Cd2HgZnSe4 (Imm2)

Cd2HgZnSe4 was modelled from Cd2HgZnSe4 (Amm2; itself made from CdZnSe2 by substitution) by rearranging the Cd and Hg atoms into a pattern of space group Imm2.

How was it computed?
We optimised the atoms and lattice with plane-wave HSE06 in VASP, keeping the symmetry. For comparison we relaxed it with r2SCAN (VASP).

Computing times, on virtual CPUs of a shared Intel Xeon server
Method | k-points | One run
HSE06 (VASP) | 2×2×2 | 7.5 min on 16 CPUs
r2SCAN (VASP) | 4×4×4 | 4.2 min on 16 CPUs
OFR2 (VASP) | 4×4×4 | 2.4 min on 12 CPUs
r2SCAN0 (VASP) | 2×2×2 | 4.7 min on 16 CPUs
One run is the wall time to compute the 16-atom cell from scratch, at fixed geometry with those k-points, plus any analysis of its bands, orbitals and charges, which differs between methods. Semilocal runs correct the energies, forces and stresses of HSE06 (VASP) for a coarse k-mesh, and a single run's time leaves them out.

Spin-orbit coupling is left out of the properties listed below, though the crystal holds Hg. The HSE06 k-mesh is coarse, which can put its gap about 0.05 eV off.

What does the calculation predict?
Band gap (eV): HSE06 gives 1.08, r2SCAN gives 0.55
Formation energy (eV/atom): HSE06 gives −0.657, r2SCAN gives −0.629
Volume per atom (Å³): HSE06 gives 27.59, r2SCAN gives 27.44

In HSE06 the gap is direct in this ordered cell; the valence edge is mainly Se p. r2SCAN0 typically makes a semiconductor's gap 0.7 eV too wide. The hybrid r2SCAN0 in the program VASP disagrees on the band gap, giving 1.97 eV. Local-orbital PBEsol in the program GPAW disagrees on the band gap, giving 0.06 eV.

What is known of its stability?
At 0 K, the machine-learned potential PET-OMat-S finds no imaginary vibration at the zone centre.

Where are the atoms?
The crystal is orthorhombic (Imm2). Its primitive cell in fractional coordinates:
a, b, c = 8.526, 8.55, 8.55 Å; α, β, γ = 89.86°, 119.91°, 60.09°
Zn 0.2488 0.4999 0.4999
Zn 0.7512 0.4999 0.4999
Se 0 0.1243 0.1243
Se 0.5 0.1256 0.1256
Se 0.0124 0.6202 0.1428
Se 0.5102 0.6202 0.1428
Se 0 0.6144 0.6144
Se 0.5 0.6129 0.6129
Se 0.4898 0.1428 0.6202
Se 0.9876 0.1428 0.6202
Cd 0.2476 0.5021 0.9973
Cd 0.7524 0.9973 0.5021
Cd 0.2508 0.9987 0.9987
Cd 0.7492 0.9987 0.9987
Hg 0.7463 0.5037 0.9964
Hg 0.2537 0.9964 0.5037